Relaxed structures: FeBO3

One point defect at a time was put into FeBO3: O vacancy; B-on-Fe antisite; O interstitial. The perfect cell has 40 atoms. Its lattice was held, and the atoms relaxed.

A neutral O vacancy in FeBO3 (R-3c), 40-atom cell, spin-polarized, relaxed in PBEsol:
39
Lattice="-4.6089 2.6609 -4.7816 0 5.3219 4.7816 4.6089 2.6609 -4.7816" pbc="T T T"
O 0.701 4.112 -5.992
O -1.367 5.315 -5.969
B 0.017 5.312 -5.978
O 0.72 6.503 -5.975
Fe 0.069 2.654 -4.766
Fe -2.298 6.645 -4.772
Fe 4.522 2.694 -4.745
Fe 2.275 6.561 -4.712
O -2.961 2.782 -3.677
O 1.63 2.787 -3.608
B -2.273 3.979 -3.582
O -0.891 3.974 -3.571
B 2.323 3.966 -3.589
O 3.689 3.982 -3.575
O 1.634 5.152 -3.594
O -0.673 6.759 -3.567
B 0.014 7.959 -3.594
O 1.398 7.952 -3.622
O -0.676 9.155 -3.593
O -2.939 5.183 -3.496
Fe 0.091 5.306 -2.476
Fe 2.315 1.402 -2.447
Fe 4.596 5.271 -2.421
O -1.515 7.823 -1.257
O 0.675 1.49 -1.207
O -1.399 2.708 -1.215
B -0.013 2.685 -1.206
O 0.658 3.897 -1.196
O 3.006 5.442 -1.202
O 0.923 6.621 -1.218
B 2.306 6.63 -1.216
O 2.993 7.833 -1.224
O -3.703 6.563 -1.134
B -2.588 7.161 -1.135
O -0.718 6.469 1.08
O -0.689 4.091 1.163
B -0.003 5.292 1.163
O 1.375 5.296 1.243
Fe -2.299 6.644 2.364

A neutral B-on-Fe antisite in FeBO3 (R-3c), 40-atom cell, spin-polarized, relaxed in PBEsol:
40
Lattice="-4.6089 2.6609 -4.7816 0 5.3219 4.7816 4.6089 2.6609 -4.7816" pbc="T T T"
O 0.682 4.136 -5.971
B -0.019 5.329 -5.987
O 0.679 6.524 -6.023
O -1.402 5.305 -5.949
Fe -0.002 2.663 -4.765
Fe 2.255 6.648 -4.759
O -3.108 2.91 -3.879
O 1.567 2.807 -3.58
B 2.261 4.013 -3.568
B -2.366 4.082 -3.612
O 1.533 5.197 -3.584
O -0.701 6.743 -3.603
B -0.019 7.954 -3.581
O 1.368 7.96 -3.582
O -0.685 9.13 -3.552
O -1.009 3.974 -3.533
O 3.607 4.037 -3.492
O -3.041 5.266 -3.512
Fe -2.18 9.366 -2.533
Fe -0.04 5.3 -2.368
Fe 4.481 5.282 -2.434
Fe 2.302 9.189 -2.306
O -1.419 2.6 -1.161
O 0.665 3.743 -1.167
O 2.97 5.435 -1.155
O -1.679 5.463 -1.185
B 2.261 6.629 -1.173
B -2.249 6.699 -1.157
O 2.917 7.804 -1.249
O -1.53 7.867 -1.232
O 0.639 1.334 -1.071
B -0.052 2.576 -1.093
O 0.869 6.584 -1.139
O -3.633 6.909 -0.997
B -3.724 8.159 -0.342
Fe 2.286 4.004 0.016
O -0.716 4.139 1.199
B -0.025 5.339 1.223
O 1.356 5.336 1.233
O -0.723 6.534 1.23

A neutral O interstitial in FeBO3 (R-3c), 40-atom cell, spin-polarized, relaxed in PBEsol:
41
Lattice="-4.6089 2.6609 -4.7816 0 5.3219 4.7816 4.6089 2.6609 -4.7816" pbc="T T T"
Fe 0.025 7.91 -7.156
O 0.694 4.073 -5.854
O -1.38 5.258 -5.93
B -0.002 5.274 -5.854
O 0.652 6.494 -5.776
Fe -2.295 6.619 -4.75
Fe 2.325 6.63 -4.71
O -2.814 2.814 -4.284
O 1.641 2.762 -3.578
O 3.725 3.927 -3.563
B -2.256 4.011 -3.557
O -2.98 5.2 -3.584
O -0.665 6.766 -3.557
B 0.026 7.964 -3.557
O -0.646 9.171 -3.593
O -0.864 3.978 -3.53
B 2.338 3.952 -3.548
O 1.66 5.154 -3.515
O 1.408 7.985 -3.521
O -3.013 2.929 -2.83
Fe 0.023 5.281 -2.364
Fe -2.278 9.288 -2.405
Fe 2.357 9.192 -2.228
O 0.683 1.438 -1.291
O -3.677 6.596 -1.26
B -2.289 6.594 -1.26
O -1.559 7.771 -1.338
B 0.024 2.637 -1.166
O 0.714 3.832 -1.166
O -1.614 5.393 -1.184
O 3.002 5.383 -1.174
B 2.279 6.543 -1.166
O 0.912 6.59 -1.158
O 2.973 7.746 -1.166
O -1.344 2.608 -1.042
Fe 4.533 7.935 -0.104
Fe -0.019 7.936 0.042
O -0.677 4.1 1.246
B 0.006 5.298 1.216
O 1.385 5.313 1.183
O -0.71 6.487 1.23
